Computed properties of HfSiSe4 (I41/a)

This crystal was built from ZrSiO4 (I41/a) by replacing O by Se, then replacing Zr by Hf.

Structure relaxed by HSE06 in the program VASP. Also run on that structure: v2-sregTM (VASP). Relaxed separately: r2SCAN (VASP) and the machine-learned potential PET-OMat-S.

Computing times, on virtual CPUs of a shared AMD EPYC server
Method | k-points | One run
HSE06 (VASP) | 3×3×3 | 8.9 min on 16 CPUs
r2SCAN (VASP) | 6×6×6 | 3.5 min on 4 CPUs
v2-sregTM (VASP) | 6×6×6 | 3.3 min on 2 CPUs
PET-OMat-S | n/a | under 1 s on 1 CPU
One run is the wall time to compute the 12-atom cell from scratch, at fixed geometry with those k-points, plus any analysis of its bands, orbitals and charges, which differs between methods. Semilocal runs correct the energies, forces and stresses of HSE06 (VASP) for a coarse k-mesh, and a single run's time leaves them out.

v2-sregTM is a simplified and regularised form of Tao and Mo's meta-GGA. v2-sregTM typically makes a semiconductor's gap 0.9 eV too narrow. The HSE06 k-mesh is coarse, which can put its gap about 0.05 eV off.

The crystal is tetragonal (I41/a). Its primitive cell in extended XYZ format, in Å:
12
Lattice="-6.1314 0 0 0 6.1314 0 3.0657 -3.0657 -6.8939" pbc="T T T"
Se -1.97 4.723 -1.184
Se -1.096 1.408 -2.263
Se -1.658 -1.97 -4.631
Se 1.658 -1.096 -5.71
Se -4.161 1.408 -1.184
Se -5.036 4.723 -2.263
Se 1.658 1.97 -4.631
Se -1.658 1.096 -5.71
Si 0 3.066 -3.447
Si -3.066 3.066 0
Hf -3.066 0 -3.447
Hf 0 0 0

Property | Method and value
Band gap (eV) | HSE06 gives 0.52, r2SCAN gives 0.16, v2-sregTM gives 0.10
Formation energy (eV/atom) | HSE06 gives −0.754, r2SCAN gives −0.761, PET-OMat-S gives −0.643
Volume per atom (Å³) | HSE06 gives 21.60, r2SCAN gives 21.93, PET-OMat-S gives 22.34
Bulk modulus (GPa) | PET-OMat-S gives 78

In HSE06 the valence edge is mainly Se p.

At 0 K, PET-OMat-S finds no imaginary vibration in a supercell of 48 atoms.